Relaxed structures: Cu2GeSe3

In Cu2GeSe3, every Cu atom was replaced by Li or Au. Each began in the structure of Cu2GeSe3, and the atoms and the lattice relaxed within its symmetry.

Cu2GeSe3 (Imm2), relaxed in LDA (GPAW):
{"group": "Imm2", "cell": {"a": 3.937, "b": 11.554, "c": 5.428}, "sites": [["Cu", "4d", 0, 0.3327, 0.9994], ["Ge", "2a", 0, 0, 0.0272], ["Se", "2b", 0, 0.5, 0.2494], ["Se", "4d", 0, 0.172, 0.266]]}

Cu2GeSe3 (Imm2), relaxed in r2SCAN+SOC (our DFT code):
{"group": "Imm2", "cell": {"a": 3.988, "b": 11.725, "c": 5.537}, "sites": [["Cu", "4d", 0, 0.3328, 0.9995], ["Ge", "2a", 0, 0, 0.0287], ["Se", "2b", 0, 0.5, 0.2547], ["Se", "4d", 0, 0.1699, 0.2626]]}

Cu2GeSe3 (Imm2), relaxed in HSE12s+SOC (our DFT code):
{"group": "Imm2", "cell": {"a": 3.942, "b": 11.803, "c": 5.663}, "sites": [["Cu", "4d", 0, 0.3339, 0.0001], ["Ge", "2a", 0, 0, 0.9658], ["Se", "2b", 0, 0.5, 0.7335], ["Se", "4d", 0, 0.1669, 0.7465]]}

Cu2GeSe3 (Imm2), relaxed in rev-vdW-DF2 (CP2K):
{"group": "Imm2", "cell": {"a": 4.078, "b": 11.881, "c": 5.567}, "sites": [["Cu", "4d", 0, 0.3313, 0.0019], ["Ge", "2a", 0, 0, 0.974], ["Se", "2b", 0, 0.5, 0.75], ["Se", "4d", 0, 0.1716, 0.7323]]}

Li2GeSe3 (Imm2), relaxed in LDA (GPAW):
{"group": "Imm2", "cell": {"a": 3.862, "b": 11.88, "c": 5.84}, "sites": [["Ge", "2a", 0, 0, 0.9616], ["Li", "4d", 0, 0.3343, 0.9991], ["Se", "2b", 0, 0.5, 0.7234], ["Se", "4d", 0, 0.1643, 0.7546]]}

Li2GeSe3 (Imm2), relaxed in r2SCAN+SOC (our DFT code):
{"group": "Imm2", "cell": {"a": 3.919, "b": 12.114, "c": 5.964}, "sites": [["Ge", "2a", 0, 0, 0.0397], ["Li", "4d", 0, 0.3338, 0.0003], ["Se", "2b", 0, 0.5, 0.2825], ["Se", "4d", 0, 0.1618, 0.2423]]}

Li2GeSe3 (Imm2), relaxed in HSE12s+SOC (our DFT code):
{"group": "Imm2", "cell": {"a": 3.898, "b": 12.104, "c": 5.974}, "sites": [["Ge", "2a", 0, 0, 0.0396], ["Li", "4d", 0, 0.3336, 0.9999], ["Se", "2b", 0, 0.5, 0.2851], ["Se", "4d", 0, 0.1615, 0.2415]]}

Li2GeSe3 (Imm2), relaxed in rev-vdW-DF2 (CP2K):
{"group": "Imm2", "cell": {"a": 3.982, "b": 12.14, "c": 5.922}, "sites": [["Ge", "2a", 0, 0, 0.9609], ["Li", "4d", 0, 0.3335, 0.0008], ["Se", "2b", 0, 0.5, 0.7254], ["Se", "4d", 0, 0.1643, 0.7522]]}

Au2GeSe3 (Imm2), unstable to distortion according to a learned potential, relaxed in LDA (GPAW):
{"group": "Imm2", "cell": {"a": 4.22, "b": 12.044, "c": 5.723}, "sites": [["Au", "4d", 0, 0.3408, 0.9909], ["Ge", "2a", 0, 0, 0.027], ["Se", "2b", 0, 0.5, 0.2888], ["Se", "4d", 0, 0.1666, 0.255]]}

Au2GeSe3 (Imm2), unstable to distortion according to a learned potential, relaxed in r2SCAN+SOC (our DFT code):
{"group": "Imm2", "cell": {"a": 4.272, "b": 12.115, "c": 5.836}, "sites": [["Au", "4d", 0, 0.3456, 0.0172], ["Ge", "2a", 0, 0, 0.9666], ["Se", "2b", 0, 0.5, 0.7022], ["Se", "4d", 0, 0.1665, 0.7446]]}

Au2GeSe3 (Imm2), unstable to distortion according to a learned potential, relaxed in HSE06 (our DFT code):
{"group": "Imm2", "cell": {"a": 4.189, "b": 12.189, "c": 5.959}, "sites": [["Au", "4d", 0, 0.341, 0.0084], ["Ge", "2a", 0, 0, 0.9658], ["Se", "2b", 0, 0.5, 0.7053], ["Se", "4d", 0, 0.1637, 0.7523]]}

Au2GeSe3 (Imm2), unstable to distortion according to a learned potential, relaxed in HSE12s+SOC (our DFT code):
{"group": "Imm2", "cell": {"a": 4.171, "b": 12.154, "c": 5.944}, "sites": [["Au", "4d", 0, 0.3394, 0.9929], ["Ge", "2a", 0, 0, 0.0329], ["Se", "2b", 0, 0.5, 0.2934], ["Se", "4d", 0, 0.1632, 0.2477]]}

Au2GeSe3 (Imm2), unstable to distortion according to a learned potential, relaxed in rev-vdW-DF2 (CP2K):
{"group": "Imm2", "cell": {"a": 4.355, "b": 12.273, "c": 5.849}, "sites": [["Au", "4d", 0, 0.3443, 0.9846], ["Ge", "2a", 0, 0, 0.0298], ["Se", "2b", 0, 0.5, 0.2924], ["Se", "4d", 0, 0.1685, 0.2581]]}
